Relaxed structures: TiS2

A second layer was laid on a sheet of TiS2, in different stackings. The atoms and the in-plane lattice relaxed, and the threefold axis kept the layers from sliding.

A sheet of TiS2, relaxed in PBE+D3(BJ) (VASP):
3
Lattice="3.3658 0 0 -1.6829 2.9149 0 0 0 15.8705" pbc="T T F"
S 0 0 6.501
Ti 1.683 0.972 7.935
S 0 1.943 9.369

A sheet of TiS2, relaxed in vdW-DF2 (SIESTA):
3
Lattice="3.517 0 0 -1.7585 3.0458 0 0 0 15.8705" pbc="T T F"
S 0 0 6.509
Ti 1.758 1.015 7.935
S 0 2.031 9.362

A sheet of TiS2, two layers, parallel, S over S, relaxed in PBE+D3(BJ) (VASP):
6
Lattice="3.3627 0 0 -1.6813 2.9122 0 0 0 22.3997" pbc="T T F"
S 1.681 0.971 6.698
Ti 0 1.941 8.137
S 0 0 9.562
S 0 0 12.837
Ti 1.681 0.971 14.263
S 0 1.941 15.701

A sheet of TiS2, two layers, parallel, S over S, relaxed in vdW-DF2 (SIESTA):
6
Lattice="3.519 0 0 -1.7595 3.0475 0 0 0 22.3997" pbc="T T F"
S 1.759 1.016 6.589
Ti 0 2.032 8.016
S 0 0 9.438
S 0 0 12.962
Ti 1.759 1.016 14.383
S 0 2.032 15.811

A sheet of TiS2, two layers, parallel, S over Ti, relaxed in PBE+D3(BJ) (VASP):
6
Lattice="3.3617 0 0 -1.6809 2.9113 0 0 0 21.6996" pbc="T T F"
S 1.681 0.97 6.508
Ti 0 1.941 7.945
S 0 0 9.374
S 0 1.941 12.326
Ti 0 0 13.755
S 1.681 0.97 15.192

A sheet of TiS2, two layers, parallel, S over Ti, relaxed in vdW-DF2 (SIESTA):
6
Lattice="3.5196 0 0 -1.7598 3.048 0 0 0 21.6996" pbc="T T F"
S 1.76 1.016 6.365
Ti 0 2.032 7.792
S 0 0 9.216
S 0 2.032 12.483
Ti 0 0 13.908
S 1.76 1.016 15.334

A sheet of TiS2, two layers, turned 180°, S over S, relaxed in PBE+D3(BJ) (VASP):
6
Lattice="3.3625 0 0 -1.6812 2.912 0 0 0 22.3997" pbc="T T F"
S 1.681 0.971 6.703
Ti 0 1.941 8.142
S 0 0 9.567
S 0 0 12.832
Ti 0 1.941 14.257
S 1.681 0.971 15.696

A sheet of TiS2, two layers, turned 180°, S over S, relaxed in vdW-DF2 (SIESTA):
6
Lattice="3.5189 0 0 -1.7594 3.0474 0 0 0 22.3997" pbc="T T F"
S 1.759 1.016 6.591
Ti 0 2.032 8.019
S 0 0 9.44
S 0 0 12.96
Ti 0 2.032 14.381
S 1.759 1.016 15.809

A sheet of TiS2, two layers, turned 180°, S over Ti, relaxed in PBE+D3(BJ) (VASP):
6
Lattice="3.3616 0 0 -1.6808 2.9112 0 0 0 21.6996" pbc="T T F"
S 1.681 0.97 6.554
Ti 0 1.941 7.989
S 0 0 9.421
S 0 1.941 12.281
Ti 1.681 0.97 13.708
S 0 0 15.147

A sheet of TiS2, two layers, turned 180°, S over Ti, relaxed in vdW-DF2 (SIESTA):
6
Lattice="3.5202 0 0 -1.7601 3.0485 0 0 0 21.6996" pbc="T T F"
S 1.76 1.016 6.396
Ti 0 2.032 7.82
S 0 0 9.246
S 0 2.032 12.454
Ti 1.76 1.016 13.878
S 0 0 15.305
